Relaxed structures: Ge5SiAsP5

One point defect at a time was put into a sheet of Ge5SiAsP5: P vacancy (site 2 of 5); As-on-P antisite (site 3 of 5). The perfect cell has 36 atoms. Its lattice was held, and the atoms relaxed.

A neutral P vacancy (site 2 of 5) in a sheet of Ge5SiAsP5, 36-atom cell, relaxed in PBE:
35
Lattice="1.8421 -10.8177 0 9.6563 7.21 0 0 0 17.9695" pbc="T T F"
As 8.79 -2.26 6.431
As 8.106 1.38 6.419
As 7.546 5.042 6.431
P 5.74 -4.588 7.325
P 2.128 -7.053 7.385
P 1.516 -3.458 7.385
P 5.087 -0.919 7.431
P 1.013 0.173 7.437
P 4.496 2.551 7.431
Ge 8.036 -4.197 7.734
Ge 7.417 -0.621 7.658
Ge 6.794 3.04 7.658
Ge 10.754 -1.905 7.912
Ge 10.069 1.715 7.895
Ge 9.517 5.357 7.912
Ge 5.659 -6.453 8.805
Ge 5.047 -2.856 8.805
Ge 4.747 0.808 9.109
Ge 3.293 -6.852 9.472
Ge 2.681 -3.262 9.472
Ge 2.197 0.374 9.564
Si 7.334 -0.685 10.074
Si 6.694 3.074 10.074
Si 7.995 -4.204 10.16
Ge 10.533 -1.923 10.389
Ge 9.876 1.682 10.367
Ge 9.303 5.3 10.389
P 7.019 -6.206 10.761
P 6.411 -2.639 10.761
P 3.145 -8.714 10.948
P 2.49 -5.142 10.914
P 1.926 -1.554 10.948
P 9.118 -0.295 11.436
P 8.507 3.296 11.436
P 9.81 -3.895 11.488

A neutral As-on-P antisite (site 3 of 5) in a sheet of Ge5SiAsP5, 36-atom cell, relaxed in PBE:
36
Lattice="1.8421 -10.8177 0 9.6563 7.21 0 0 0 17.9695" pbc="T T F"
As 8.729 -2.224 6.475
As 8.13 1.372 6.464
As 7.512 5.002 6.464
As 4.447 2.613 7.223
P 2.144 -7.059 7.394
P 5.738 -4.572 7.356
P 1.525 -3.451 7.387
P 5.13 -0.999 7.356
P 0.915 0.159 7.394
Ge 6.825 3.017 7.727
Ge 8.036 -4.197 7.758
Ge 7.422 -0.592 7.758
Ge 10.71 -1.887 7.917
Ge 10.1 1.716 7.912
Ge 9.485 5.329 7.912
Ge 5.655 -6.426 8.821
Ge 5.063 -2.848 8.828
Ge 4.438 0.723 8.821
Ge 3.306 -6.848 9.48
Ge 2.696 -3.251 9.47
Ge 2.081 0.344 9.48
Si 8 -4.202 10.181
Si 7.387 -0.598 10.181
Si 6.762 3.007 10.154
Ge 10.556 -1.913 10.395
Ge 9.931 1.694 10.39
Ge 9.318 5.294 10.39
P 7.043 -6.223 10.76
P 6.434 -2.615 10.779
P 5.815 0.991 10.76
P 3.168 -8.737 10.919
P 2.537 -5.126 10.923
P 1.925 -1.535 10.923
P 9.838 -3.892 11.483
P 9.223 -0.283 11.483
P 8.589 3.318 11.469
